Tetragonal Zr2AlIn from first principles

This crystal was derived from Zr2ZnIn (I4/mmm) by replacing Zn by Al.

We optimised the atoms and lattice with plane-wave r2SCAN, keeping the symmetry. For comparison we relaxed it with the hybrid HSE06.

Computing times, on virtual CPUs of a shared Intel Xeon server
Method | k-points | One run
r2SCAN | 13×13×13 | 75 s on 1 CPU
r2SCAN+SOC | 13×13×13 | 2.1 min on 1 CPU
HSE06 | 11×11×11 | 43 s on 8 CPUs
HISS | 11×11×11 | 42 s on 8 CPUs
One run is the wall time to compute the 4-atom cell from scratch, at fixed geometry with those k-points, plus any analysis of its bands, orbitals and charges, which differs between methods.

The plasma energy is the unscreened one, from the bands' slopes on the Fermi surface, which was sampled on a fine grid of its own, and not on the k-mesh. It is not the plasmon's energy, which is shifted by transitions between bands. Among metals that have been measured, Drude fits to optical data mostly come within 10% of such values for simple and noble metals. They are up to about 40% lower for transition metals and their compounds, and lower still for strongly correlated ones. The mean over directions is a root mean square. The resistivity is only the part that phonons cause in a perfect, ordered crystal, by the Boltzmann equation with harmonic phonons and no thermal expansion. In tests, half of 74 compounds measured 1.1 to 2 times r2SCAN's value, or 1.2 to 2.1 times PBEsol's, in part from their defects. A quarter measured more, carbides often several times as much, and a few about a third less than was computed. The mean over directions is the inverse of the mean conductivity, and is near a polycrystal's value. HSE06 tends to make a metal's bands too wide and its moments too large, so a GGA is often nearer to measurement.

Property | Method and value
Formation energy (eV/atom) | r2SCAN gives −0.446, HSE06 gives −0.440
Volume per atom (Å³) | r2SCAN gives 20.61, HSE06 gives 20.52
Resistivity from phonons at 300 K (mean over directions), in μΩ cm | r2SCAN gives 19.7
Drude plasma energy (mean over directions), in eV | r2SCAN gives 4.61

It has no band gap in r2SCAN, and the states at the Fermi level are mainly Zr d. It has none in HSE06 or HISS either.

At 0 K, r2SCAN finds no imaginary vibration in a supercell of 256 atoms.

The crystal is tetragonal (I4/mmm). Its primitive cell in extended XYZ format, in Å:
4
Lattice="-2.1796 2.1796 4.3374 2.1796 -2.1796 4.3374 2.1796 2.1796 -4.3374" pbc="T T T"
Al 0 0 0
Zr 0 2.18 2.169
Zr 2.18 0 2.169
In 0 0 4.337